Relaxed structures: ZnSe

In ZnSe, one Se atom in 18 was replaced by C or Sn. All runs used one cell of 36 atoms, in which the atoms and the lattice relaxed.

ZnSe (P63mc), relaxed in optPBE-vdW (VASP):
{"group": "P6_3mc", "cell": {"a": 4.069, "c": 6.695}, "sites": [["Se", "2b", "1/3", "2/3", 0.1207], ["Zn", "2b", "1/3", "2/3", 0.4943]]}

C substituting for Se in ZnSe (P63mc), 1 in 18, spin-polarized, relaxed in r2SCAN (our DFT code):
{"group": "R3m", "cell": {"a": 11.844, "c": 19.593}, "sites": [["C", "3a", 0, 0, 0.6534], ["Se", "3a", 0, 0, 0.3176], ["Se", "3a", 0, 0, 0.9852], ["Se", "9b", 0.1081, 0.2163, 0.8161], ["Se", "9b", 0.11, 0.22, 0.4883], ["Se", "9b", 0.1105, 0.5553, 0.8183], ["Se", "18c", 0.0024, 0.3293, 0.651], ["Zn", "3a", 0, 0, 0.1096], ["Zn", "3a", 0, 0, 0.4416], ["Zn", "3a", 0, 0, 0.7542], ["Zn", "9b", 0.0914, 0.1828, 0.6153], ["Zn", "9b", 0.1088, 0.5544, 0.9435], ["Zn", "9b", 0.1109, 0.2218, 0.9407], ["Zn", "18c", 0.0001, 0.3351, 0.1093]]}

C substituting for Se in ZnSe (P63mc), 1 in 18, spin-polarized, relaxed in PBEsol (our DFT code) (doubtful):
{"group": "R3m", "cell": {"a": 11.768, "c": 19.473}, "sites": [["C", "3a", 0, 0, 0.6527], ["Se", "3a", 0, 0, 0.3178], ["Se", "3a", 0, 0, 0.985], ["Se", "9b", 0.1078, 0.2155, 0.816], ["Se", "9b", 0.1103, 0.2205, 0.4887], ["Se", "9b", 0.1105, 0.5552, 0.8184], ["Se", "18c", 0.0031, 0.3298, 0.6508], ["Zn", "3a", 0, 0, 0.1095], ["Zn", "3a", 0, 0, 0.4421], ["Zn", "3a", 0, 0, 0.7531], ["Zn", "9b", 0.0906, 0.1811, 0.6159], ["Zn", "9b", 0.1085, 0.5543, 0.9437], ["Zn", "9b", 0.111, 0.5555, 0.6074], ["Zn", "18c", 0.0018, 0.3333, 0.4425]]}

C substituting for Se in ZnSe (P63mc), 1 in 18, spin-polarized, relaxed in optPBE-vdW (VASP) (doubtful):
{"group": "R3m", "cell": {"a": 12.049, "c": 19.964}, "sites": [["C", "3a", 0, 0, 0.9861], ["Se", "3a", 0, 0, 0.3185], ["Se", "3a", 0, 0, 0.6512], ["Se", "9b", 0.108, 0.2159, 0.1493], ["Se", "9b", 0.1102, 0.2204, 0.8218], ["Se", "9b", 0.1106, 0.5553, 0.1519], ["Se", "18c", 0.0027, 0.3299, 0.9844], ["Zn", "3a", 0, 0, 0.0859], ["Zn", "3a", 0, 0, 0.4429], ["Zn", "3a", 0, 0, 0.7753], ["Zn", "9b", 0.0903, 0.1807, 0.949], ["Zn", "9b", 0.1087, 0.5543, 0.2771], ["Zn", "9b", 0.111, 0.222, 0.2738], ["Zn", "18c", 0.0001, 0.335, 0.4425]]}

C substituting for Se in ZnSe (P63mc), 1 in 18, spin-polarized, relaxed in r2SCAN+rVV10 (our DFT code):
{"group": "R3m", "cell": {"a": 11.785, "c": 19.517}, "sites": [["C", "3a", 0, 0, 0.6535], ["Se", "3a", 0, 0, 0.3176], ["Se", "3a", 0, 0, 0.9853], ["Se", "9b", 0.108, 0.216, 0.8162], ["Se", "9b", 0.1101, 0.2201, 0.4884], ["Se", "9b", 0.1105, 0.5552, 0.8184], ["Se", "18c", 0.0027, 0.3293, 0.651], ["Zn", "3a", 0, 0, 0.1095], ["Zn", "3a", 0, 0, 0.4416], ["Zn", "3a", 0, 0, 0.7542], ["Zn", "9b", 0.0913, 0.1826, 0.6152], ["Zn", "9b", 0.1087, 0.5543, 0.9434], ["Zn", "9b", 0.111, 0.2219, 0.9407], ["Zn", "18c", 0, 0.335, 0.1092]]}

Sn substituting for Se in ZnSe (P63mc), 1 in 18, spin-polarized, relaxed in r2SCAN (our DFT code):
{"group": "R3m", "cell": {"a": 12.012, "c": 19.984}, "sites": [["Se", "3a", 0, 0, 0.3171], ["Se", "3a", 0, 0, 0.9869], ["Se", "9b", 0.1087, 0.5543, 0.1465], ["Se", "9b", 0.1087, 0.5544, 0.4899], ["Se", "9b", 0.1103, 0.5551, 0.8183], ["Se", "18c", 0.0002, 0.332, 0.652], ["Sn", "3a", 0, 0, 0.6557], ["Zn", "3a", 0, 0, 0.1106], ["Zn", "3a", 0, 0, 0.441], ["Zn", "3a", 0, 0, 0.782], ["Zn", "9b", 0.1005, 0.5502, 0.2679], ["Zn", "9b", 0.1098, 0.5549, 0.6122], ["Zn", "9b", 0.1105, 0.5552, 0.9421], ["Zn", "18c", 0.0004, 0.3376, 0.4424]]}

Sn substituting for Se in ZnSe (P63mc), 1 in 18, spin-polarized, relaxed in PBEsol (our DFT code) (doubtful):
{"group": "R3m", "cell": {"a": 11.907, "c": 19.923}, "sites": [["Se", "3a", 0, 0, 0.3168], ["Se", "3a", 0, 0, 0.9872], ["Se", "9b", 0.1086, 0.5543, 0.1462], ["Se", "9b", 0.1088, 0.5544, 0.4904], ["Se", "9b", 0.1101, 0.5551, 0.8184], ["Se", "18c", 0.0005, 0.331, 0.6521], ["Sn", "3a", 0, 0, 0.6569], ["Zn", "3a", 0, 0, 0.1106], ["Zn", "3a", 0, 0, 0.4403], ["Zn", "3a", 0, 0, 0.7825], ["Zn", "9b", 0.104, 0.552, 0.2673], ["Zn", "9b", 0.1094, 0.5547, 0.6125], ["Zn", "9b", 0.1103, 0.5551, 0.942], ["Zn", "18c", 0.0006, 0.3379, 0.4422]]}

Sn substituting for Se in ZnSe (P63mc), 1 in 18, spin-polarized, relaxed in optPBE-vdW (VASP):
{"group": "R3m", "cell": {"a": 12.234, "c": 20.335}, "sites": [["Se", "3a", 0, 0, 0.3197], ["Se", "3a", 0, 0, 0.6504], ["Se", "9b", 0.1087, 0.5543, 0.8226], ["Se", "9b", 0.1088, 0.5544, 0.4803], ["Se", "9b", 0.1105, 0.5553, 0.1516], ["Se", "18c", 0.0001, 0.3324, 0.9852], ["Sn", "3a", 0, 0, 0.9888], ["Zn", "3a", 0, 0, 0.115], ["Zn", "3a", 0, 0, 0.4435], ["Zn", "3a", 0, 0, 0.7743], ["Zn", "9b", 0.102, 0.551, 0.6022], ["Zn", "9b", 0.1097, 0.5549, 0.9452], ["Zn", "9b", 0.1107, 0.5553, 0.2755], ["Zn", "18c", 0.0001, 0.3369, 0.7757]]}

Sn substituting for Se in ZnSe (P63mc), 1 in 18, spin-polarized, relaxed in r2SCAN+rVV10 (our DFT code):
{"group": "R3m", "cell": {"a": 11.949, "c": 19.908}, "sites": [["Se", "3a", 0, 0, 0.317], ["Se", "3a", 0, 0, 0.9871], ["Se", "9b", 0.1087, 0.5544, 0.1463], ["Se", "9b", 0.1088, 0.5544, 0.4901], ["Se", "9b", 0.1101, 0.555, 0.8184], ["Se", "18c", 0.0003, 0.3318, 0.652], ["Sn", "3a", 0, 0, 0.6559], ["Zn", "3a", 0, 0, 0.1107], ["Zn", "3a", 0, 0, 0.4408], ["Zn", "3a", 0, 0, 0.7822], ["Zn", "9b", 0.1009, 0.5504, 0.2676], ["Zn", "9b", 0.1098, 0.5549, 0.6124], ["Zn", "9b", 0.1104, 0.5552, 0.942], ["Zn", "18c", 0.0005, 0.3378, 0.4422]]}
